Relaxed structures: MgCuF4

In MgCuF4, every Mg atom was replaced by Be, Ca or Ba. Each began in the structure of MgCuF4, and the atoms and the lattice relaxed within its symmetry.

MgCuF4 (P21/c), spin-polarized, relaxed in HSE06 (our DFT code):
{"group": "P2_1/c", "cell": {"a": 5.46, "b": 4.638, "c": 5.725, "beta": 110.83}, "sites": [["Cu", "2a", 0, 0, 0], ["F", "4e", 0.1651, 0.2061, 0.385], ["F", "4e", 0.3457, 0.6946, 0.6628], ["Mg", "2d", 0.5, 0, 0.5]]}

MgCuF4 (P21/c), spin-polarized, relaxed in PBEsol (our DFT code):
{"group": "P2_1/c", "cell": {"a": 5.441, "b": 4.625, "c": 5.726, "beta": 111.41}, "sites": [["Cu", "2a", 0, 0, 0], ["F", "4e", 0.1601, 0.207, 0.377], ["F", "4e", 0.3477, 0.6936, 0.6614], ["Mg", "2d", 0.5, 0, 0.5]]}

MgCuF4 (P21/c), spin-polarized, relaxed in PBE0 (our DFT code):
{"group": "P2_1/c", "cell": {"a": 5.459, "b": 4.635, "c": 5.722, "beta": 110.84}, "sites": [["Cu", "2a", 0, 0, 0], ["F", "4e", 0.165, 0.2061, 0.3848], ["F", "4e", 0.3456, 0.6946, 0.6626], ["Mg", "2d", 0.5, 0, 0.5]]}

MgCuF4 (P21/c), spin-polarized, relaxed in WC (SIESTA):
{"group": "P2_1/c", "cell": {"a": 5.496, "b": 4.635, "c": 5.717, "beta": 111.43}, "sites": [["Cu", "2a", 0, 0, 0], ["F", "4e", 0.1537, 0.203, 0.3645], ["F", "4e", 0.3505, 0.6919, 0.659], ["Mg", "2d", 0.5, 0, 0.5]]}

BeCuF4 (P21/c), spin-polarized, unstable to distortion according to a learned potential, relaxed in PBEsol (our DFT code):
{"group": "P2_1/c", "cell": {"a": 5.02, "b": 4.49, "c": 5.363, "beta": 111.06}, "sites": [["Be", "2d", 0.5, 0, 0.5], ["Cu", "2a", 0, 0, 0], ["F", "4e", 0.1945, 0.1738, 0.4146], ["F", "4e", 0.3586, 0.6983, 0.695]]}

BeCuF4 (P21/c), spin-polarized, unstable to distortion according to a learned potential, relaxed in r2SCAN (our DFT code):
{"group": "P2_1/c", "cell": {"a": 4.995, "b": 4.483, "c": 5.334, "beta": 110.26}, "sites": [["Be", "2d", 0.5, 0, 0.5], ["Cu", "2a", 0, 0, 0], ["F", "4e", 0.1963, 0.1735, 0.4182], ["F", "4e", 0.3572, 0.7003, 0.6929]]}

CaCuF4 (P21/c), spin-polarized, relaxed in HSE06 (our DFT code):
{"group": "P2_1/c", "cell": {"a": 5.713, "b": 4.989, "c": 6.25, "beta": 109.53}, "sites": [["Ca", "2d", 0.5, 0, 0.5], ["Cu", "2a", 0, 0, 0], ["F", "4e", 0.1469, 0.2374, 0.3691], ["F", "4e", 0.3247, 0.6649, 0.6416]]}

CaCuF4 (P21/c), spin-polarized, relaxed in PBEsol (our DFT code):
{"group": "P2_1/c", "cell": {"a": 5.63, "b": 4.957, "c": 6.227, "beta": 109.82}, "sites": [["Ca", "2d", 0.5, 0, 0.5], ["Cu", "2a", 0, 0, 0], ["F", "4e", 0.1412, 0.2354, 0.3632], ["F", "4e", 0.3307, 0.6597, 0.6399]]}

CaCuF4 (P21/c), spin-polarized, relaxed in r2SCAN (our DFT code):
{"group": "P2_1/c", "cell": {"a": 5.642, "b": 4.965, "c": 6.17, "beta": 108.92}, "sites": [["Ca", "2d", 0.5, 0, 0.5], ["Cu", "2a", 0, 0, 0], ["F", "4e", 0.1413, 0.2351, 0.3612], ["F", "4e", 0.3291, 0.6586, 0.6382]]}

BaCuF4 (P4/mbm), spin-polarized, relaxed in PBEsol (our DFT code):
{"group": "P4/mbm", "cell": {"a": 5.894, "c": 5.551}, "sites": [["Ba", "2b", 0, 0, 0.5], ["Cu", "2d", 0, 0.5, 0], ["F", "8k", 0.1619, 0.3381, 0.2373]]}

BaCuF4 (P4/mbm), spin-polarized, relaxed in r2SCAN (our DFT code):
{"group": "P4/mbm", "cell": {"a": 5.908, "c": 5.602}, "sites": [["Ba", "2b", 0, 0, 0.5], ["Cu", "2d", 0, 0.5, 0], ["F", "8k", 0.1616, 0.3384, 0.2352]]}

BaCuF4 (P4/mbm), spin-polarized, relaxed in PBE0 (our DFT code):
{"group": "P4/mbm", "cell": {"a": 5.937, "c": 5.619}, "sites": [["Ba", "2b", 0, 0, 0.5], ["Cu", "2d", 0, 0.5, 0], ["F", "8k", 0.1612, 0.3388, 0.2357]]}

BaCuF4 (P4/mbm), spin-polarized, relaxed in WC (SIESTA):
{"group": "P4/mbm", "cell": {"a": 5.908, "c": 5.564}, "sites": [["Ba", "2b", 0, 0, 0.5], ["Cu", "2d", 0, 0.5, 0], ["F", "8k", 0.1634, 0.3366, 0.2375]]}
